Monoclinic Cu2Ga2TeS3 from first principles

Cu2Ga2TeS3 was modelled from CuGaS2 (I-42d) by replacing 25% of the S by Te in an ordered pattern.

How was it computed?
HSE06: hybrid DFT, gave the structure
r2SCAN: meta-GGA DFT, relaxed for itself
r2SCAN+rVV10+SOC: meta-GGA DFT, relaxed for itself

Computing times, on virtual CPUs of a shared AMD EPYC server
Method | k-points | One run
HSE06 | 4×4×4 | 88 s on 2 CPUs
r2SCAN | 7×7×7 | 2.5 min on 1 CPU
r2SCAN+rVV10+SOC | 7×7×7 | 1.9 min on 4 CPUs
HSE12s | 3×3×3 | 85 s on 1 CPU
One run is the wall time to compute the 8-atom cell from scratch, at fixed geometry with those k-points, plus any analysis of its bands, orbitals and charges, which differs between methods. Semilocal runs correct the energies, forces and stresses of HSE06 and HSE12s for a coarse k-mesh, and a single run's time leaves them out.

The formation energy's elemental references include the S8 molecule.

Where are the atoms?
The crystal is monoclinic (C2). Its primitive cell in POSCAR format:
Cu2Ga2TeS3
1.0
-2.8293 2.7597 5.466
2.7411 -2.7597 5.4218
2.8293 2.7597 -5.466
Te S Cu Ga
1 3 2 2
Direct
0.6344 0.625 0.5094
0.3689 0.8648 0.9839
0.1223 0.125 0.4973
0.8691 0.3852 0.0041
0.7585 0.2121 0.4962
0.0341 0.0379 0.0465
0.2263 0.7601 0.4965
0.4864 0.4899 0.9662

What does the calculation predict?
Property | Method and value
Band gap (eV) | HSE06 gives 1.81, r2SCAN gives 0.97
Formation energy (eV/atom) | HSE06 gives −0.621, r2SCAN gives −0.594, r2SCAN+rVV10+SOC gives −0.615
Volume per atom (Å³) | HSE06 gives 20.92, r2SCAN gives 20.56, r2SCAN+rVV10+SOC gives 20.30
Harmonic-mean electron mass (m_e) | r2SCAN gives 0.147
Harmonic-mean hole mass (m_e) | r2SCAN gives 0.34

In HSE06 the gap is direct.

What is known of its stability?
At 0 K, HSE06 finds no imaginary vibration at the zone centre. Its HSE06 energy of mixing from CuGaS2 and CuGaTe2 in the I-42d structure is +40 meV/atom.